K2B2MnO6 (R-3m)

The starting structure is that of K2B2ZrO6 (R-3m), with Zr replaced by Mn.

Method
VASP relaxed the atoms and the lattice in PBE+U, with PBE PAW potentials (B, O, K_sv, Mn_pv), a 520 eV cutoff, Gaussian smearing of 0.05 eV, U = 3.9 eV on Mn d and 5×4×3 k-points along the computed cell's own vectors. r2SCAN was run once at that geometry, with no U, from the same starting spins. The spins are collinear and spin–orbit coupling is left out, so no moment has an orbital part. An atom's moment is the part within a sphere round it, so the atoms' moments needn't add up to the cell's. In a test, such moments on V to Ni lay typically 0.2 to 0.4 μB from measured ordered moments. In a test, a search of spin orders like the one below ended with antiparallel spins for three in four known antiferromagnets, and with parallel ones for seven in eight ferromagnets.

Computing times, on virtual CPUs of a shared server
Method | k-points | Work | Runs | Total CPU time
PBE+U (VASP) | 5×4×3 | 1 cell of 22 atoms, relaxed | 9 | 2.4 h
r2SCAN (VASP) | 5×4×3 | 1 cell of 22 atoms, fixed geometry | 1 | 38 min
A total includes any relaxation, mostly from another method's geometry, and further runs for band edges, spin states, other properties or references, whose cells and meshes can differ.

The PBE+U formation energy is against the pure elements, each relaxed by the same method but with no U on Mn. It includes the fitted corrections of Wang et al. (2021) that the Materials Project uses: −0.687 eV for each O and −1.668 eV for each Mn. In a test on known compounds, such values lay typically 0.05 eV per atom from measured enthalpies, and over 0.18 in one case of ten. It doesn't show whether the crystal is stable against other compounds.

Structure
The crystal is trigonal (R-3m). Its 22-atom cell in POSCAR format:
K2B2MnO6
1.0
5.1069 0 0
0 2.9485 -5.8607
0 5.897 5.8607
B O K Mn
4 12 4 2
Direct
0.5 0.7145 0.8927
0.5 0.2855 0.1073
0 0.2145 0.3927
0 0.7855 0.6073
0.2649 0.7814 0.9769
0.5 0.4538 0.2583
0.2649 0.2186 0.0231
0.7351 0.2186 0.0231
0.5 0.5462 0.7417
0.7351 0.7814 0.9769
0.7649 0.2814 0.4769
0 0.9538 0.7583
0.7649 0.7186 0.5231
0.2351 0.7186 0.5231
0 0.0462 0.2417
0.2351 0.2814 0.4769
0 0.5839 0.2081
0 0.4161 0.7919
0.5 0.0839 0.7081
0.5 0.9161 0.2919
0 0 0
0.5 0.5 0.5

Spin moments in μB, in the same order of atoms:
PBE+U: 0.00 0.00 0.00 0.00 −0.01 0.01 −0.01 −0.01 0.01 −0.01 0.01 −0.01 0.01 0.01 −0.01 0.01 0.00 0.00 0.00 0.00 3.06 −3.06
r2SCAN: 0.00 0.00 0.00 0.00 0.01 −0.01 0.01 0.01 −0.01 0.01 −0.01 0.01 −0.01 −0.01 0.01 −0.01 0.00 0.00 0.00 0.00 2.82 −2.82

Results
Net spin moment of the 22-atom cell: PBE+U gives 0.00 μB, r2SCAN gives 0.00 μB
Formation energy: PBE+U gives −2.346 eV/atom
Volume: PBE+U gives 12.03 Å³ per atom

In PBE+U the state given has antiparallel spins that cancel, and a gap at the computed k-points. Its spins started with sizes of 5 μB on Mn. The cell was doubled to hold this order. The crystal was first relaxed from a start with parallel spins, and two other patterns of signs were then tried at that geometry. The lower lay 12 meV per atom of Mn below the first state, so it was relaxed in its turn and is the one given. The first had parallel spins, with a net moment of 6.04 μB for this cell. An order that wasn't tried may lie lower. The relaxation kept the symmetry of the atoms and their starting spins. Any distortions of under 0.02 Å were then averaged out.